Relaxed structures: Cs2Pb2Cl3Br3

Hydrostatic pressure was applied to Cs2Pb2Cl3Br3. The atoms and the lattice relaxed at each pressure.

Cs2Pb2Cl3Br3 (P4mm), at 0.5 GPa, relaxed in PBEsol (VASP):
{"group": "P4mm", "cell": {"a": 5.698, "c": 11.535}, "sites": [["Br", "1b", 0.5, 0.5, 0.494], ["Br", "2c", 0, 0.5, 0.7868], ["Cl", "1b", 0.5, 0.5, 0.9992], ["Cl", "2c", 0, 0.5, 0.2495], ["Cs", "1a", 0, 0, 0.4515], ["Cs", "1a", 0, 0, 0.9956], ["Pb", "1b", 0.5, 0.5, 0.2363], ["Pb", "1b", 0.5, 0.5, 0.751]]}

Cs2Pb2Cl3Br3 (P4mm), at 1 GPa, relaxed in PBEsol (VASP):
{"group": "P4mm", "cell": {"a": 5.656, "c": 11.462}, "sites": [["Br", "1b", 0.5, 0.5, 0.4923], ["Br", "2c", 0, 0.5, 0.7872], ["Cl", "1b", 0.5, 0.5, 0.9972], ["Cl", "2c", 0, 0.5, 0.2492], ["Cs", "1a", 0, 0, 0.4555], ["Cs", "1a", 0, 0, 0.9986], ["Pb", "1b", 0.5, 0.5, 0.2346], ["Pb", "1b", 0.5, 0.5, 0.7488]]}

Cs2Pb2Cl3Br3 (P4mm), at 2 GPa, relaxed in PBEsol (VASP):
{"group": "P4mm", "cell": {"a": 5.58, "c": 11.345}, "sites": [["Br", "1b", 0.5, 0.5, 0.489], ["Br", "2c", 0, 0.5, 0.7887], ["Cl", "1b", 0.5, 0.5, 0.9938], ["Cl", "2c", 0, 0.5, 0.2502], ["Cs", "1a", 0, 0, 0.0027], ["Cs", "1a", 0, 0, 0.4605], ["Pb", "1b", 0.5, 0.5, 0.2315], ["Pb", "1b", 0.5, 0.5, 0.7445]]}
